Relaxed structures: Hf3Rh4In

One point defect at a time was put into Hf3Rh4In: Rh vacancy (8-fold site); Hf vacancy (8-fold site). The perfect cell has 32 atoms. Its lattice was held, and the atoms relaxed.

Hf3Rh4In (R-3m), relaxed in r2SCAN:
{"group": "R-3m", "cell": {"a": 4.575, "c": 22.668}, "sites": [["Hf", "3a", 0, 0, 0], ["Hf", "6c", 0, 0, 0.2462], ["In", "3b", 0, 0, 0.5], ["Rh", "6c", 0, 0, 0.1163], ["Rh", "6c", 0, 0, 0.3707]]}

Hf3Rh4In (R-3m), relaxed in PBEsol:
{"group": "R-3m", "cell": {"a": 4.551, "c": 22.508}, "sites": [["Hf", "3a", 0, 0, 0], ["Hf", "6c", 0, 0, 0.2462], ["In", "3b", 0, 0, 0.5], ["Rh", "6c", 0, 0, 0.1169], ["Rh", "6c", 0, 0, 0.3706]]}

A neutral Rh vacancy (8-fold site) in Hf3Rh4In (R-3m), 32-atom cell, relaxed in r2SCAN:
{"group": "R3m", "cell": {"a": 9.149, "c": 22.668}, "sites": [["Hf", "3a", 0, 0, 0.2465], ["Hf", "3a", 0, 0, 0.7555], ["Hf", "3a", 0, 0, 0.9996], ["Hf", "9b", 0.0005, 0.5003, 0.7539], ["Hf", "9b", 0.1678, 0.3356, 0.3332], ["Hf", "9b", 0.1699, 0.3399, 0.5786], ["In", "3a", 0, 0, 0.5005], ["In", "9b", 0.0016, 0.5008, 0.5002], ["Rh", "3a", 0, 0, 0.1148], ["Rh", "3a", 0, 0, 0.3714], ["Rh", "3a", 0, 0, 0.6272], ["Rh", "9b", 0.0014, 0.5007, 0.1177], ["Rh", "9b", 0.0022, 0.5011, 0.6293], ["Rh", "9b", 0.0026, 0.5013, 0.3698], ["Rh", "9b", 0.1674, 0.3349, 0.2176]]}

A neutral Rh vacancy (8-fold site) in Hf3Rh4In (R-3m), 32-atom cell, relaxed in PBEsol:
{"group": "R3m", "cell": {"a": 9.102, "c": 22.508}, "sites": [["Hf", "3a", 0, 0, 0.2464], ["Hf", "3a", 0, 0, 0.7556], ["Hf", "3a", 0, 0, 0.9995], ["Hf", "9b", 0.0007, 0.5004, 0.754], ["Hf", "9b", 0.1677, 0.3354, 0.3332], ["Hf", "9b", 0.1702, 0.3403, 0.5787], ["In", "3a", 0, 0, 0.5005], ["In", "9b", 0.0025, 0.5012, 0.5004], ["Rh", "3a", 0, 0, 0.1155], ["Rh", "3a", 0, 0, 0.3714], ["Rh", "3a", 0, 0, 0.6273], ["Rh", "9b", 0.0015, 0.5007, 0.6295], ["Rh", "9b", 0.0018, 0.5009, 0.1178], ["Rh", "9b", 0.0025, 0.5012, 0.3697], ["Rh", "9b", 0.1675, 0.335, 0.217]]}

A neutral Hf vacancy (8-fold site) in Hf3Rh4In (R-3m), 32-atom cell, relaxed in r2SCAN:
{"group": "R-3m", "cell": {"a": 9.149, "c": 22.668}, "sites": [["Hf", "6c", 0, 0, 0.246], ["Hf", "9e", 0, 0.5, 0], ["Hf", "18h", 0.0112, 0.5056, 0.7501], ["In", "3b", 0, 0, 0.5], ["In", "9d", 0, 0.5, 0.5], ["Rh", "6c", 0, 0, 0.1224], ["Rh", "6c", 0, 0, 0.3729], ["Rh", "18h", 0.0046, 0.5023, 0.119], ["Rh", "18h", 0.0074, 0.5037, 0.3723]]}

A neutral Hf vacancy (8-fold site) in Hf3Rh4In (R-3m), 32-atom cell, relaxed in PBEsol:
{"group": "R-3m", "cell": {"a": 9.102, "c": 22.508}, "sites": [["Hf", "6c", 0, 0, 0.2459], ["Hf", "9e", 0, 0.5, 0], ["Hf", "18h", 0.0108, 0.5054, 0.7502], ["In", "3b", 0, 0, 0.5], ["In", "9d", 0, 0.5, 0.5], ["Rh", "6c", 0, 0, 0.1217], ["Rh", "6c", 0, 0, 0.3727], ["Rh", "18h", 0.0041, 0.5021, 0.1193], ["Rh", "18h", 0.0066, 0.5033, 0.3722]]}
